Mn7ZnO12 (R-3)

The starting structure is that of Mn7CdO12 (R-3), with Cd replaced by Zn.

VASP relaxed the atoms and the lattice in PBE+U, with PBE PAW potentials (O, Mn_pv, Zn), a 520 eV cutoff, Gaussian smearing of 0.05 eV, U = 3.9 eV on Mn d and 4×4×4 k-points along the computed cell's own vectors. r2SCAN was run once at that geometry, with no U, from the same starting spins. The spins are collinear and spin–orbit coupling is left out, so no moment has an orbital part. An atom's moment is the part within a sphere round it, so the atoms' moments needn't add up to the cell's. In a test, such moments on V to Ni lay typically 0.2 to 0.4 μB from measured ordered moments. In a test, a search of spin orders like the one below ended with antiparallel spins for three in four known antiferromagnets, and with parallel ones for seven in eight ferromagnets.

Computing times, on virtual CPUs of a shared Intel Xeon server
Method | k-points | Work | Runs | Total CPU time
PBE+U (VASP) | 4×4×4 | 1 cell of 20 atoms, relaxed | 6 | 1.8 h
r2SCAN (VASP) | 4×4×4 | 1 cell of 20 atoms, fixed geometry | 1 | 27 min
A total includes any relaxation, mostly from another method's geometry, and further runs for band edges, spin states, other properties or references, whose cells and meshes can differ.

A machine-learned potential finds that the relaxed structure, once disturbed, distorts and gains about 16 meV per atom or more. In a metal, r2SCAN tends to overstate moments. The PBE+U formation energy is against the pure elements, each relaxed by the same method but with no U on Mn. It includes the fitted corrections of Wang et al. (2021) that the Materials Project uses: −0.687 eV for each O and −1.668 eV for each Mn. In a test on known compounds, such values lay typically 0.05 eV per atom from measured enthalpies, and over 0.18 in one case of ten. It doesn't show whether the crystal is stable against other compounds.

The crystal is trigonal (R-3). Its 20-atom cell in fractional coordinates:
a, b, c = 6.496, 6.496, 6.496 Å; α, β, γ = 109.83°, 109.83°, 109.83°
O 0.7978 0.1323 0.3144
O 0.3144 0.7978 0.1323
O 0.1323 0.3144 0.7978
O 0.2022 0.8677 0.6856
O 0.6856 0.2022 0.8677
O 0.8677 0.6856 0.2022
O 0.8311 0.5423 0.6974
O 0.6974 0.8311 0.5423
O 0.5423 0.6974 0.8311
O 0.1689 0.4577 0.3026
O 0.3026 0.1689 0.4577
O 0.4577 0.3026 0.1689
Mn 0 0.5 0.5
Mn 0.5 0 0.5
Mn 0.5 0.5 0
Mn 0.5 0 0
Mn 0 0.5 0
Mn 0 0 0.5
Mn 0.5 0.5 0.5
Zn 0 0 0

Spin moments in μB, in the same order of atoms:
PBE+U: −0.05 −0.05 −0.05 −0.05 −0.05 −0.05 −0.08 −0.08 −0.08 −0.08 −0.08 −0.08 3.96 3.96 3.96 3.86 3.86 3.86 3.48 0.04
r2SCAN: 0.02 0.02 0.02 0.02 0.02 0.02 −0.01 −0.01 −0.01 −0.01 −0.01 −0.01 3.85 3.85 3.85 3.69 3.69 3.69 3.34 0.05

Net spin moment of the 20-atom cell: PBE+U gives 27.00 μB, r2SCAN gives 27.00 μB
Formation energy: PBE+U gives −1.854 eV/atom
Volume: PBE+U gives 10.41 Å³ per atom

In PBE+U the state given has parallel spins, and no gap or one of under 0.1 eV. Its spins started with sizes of 5 μB on Mn. The crystal was first relaxed from a start with parallel spins, and two other patterns of signs were then tried at that geometry. The first state is the one given. The nearest other had antiparallel spins that don't cancel, with a net moment of 3.00 μB for this cell, and lay 52 meV per atom of Mn above it. An order that wasn't tried may lie lower. The relaxation kept the symmetry of the atoms and their starting spins. Any distortions of under 0.02 Å were then averaged out.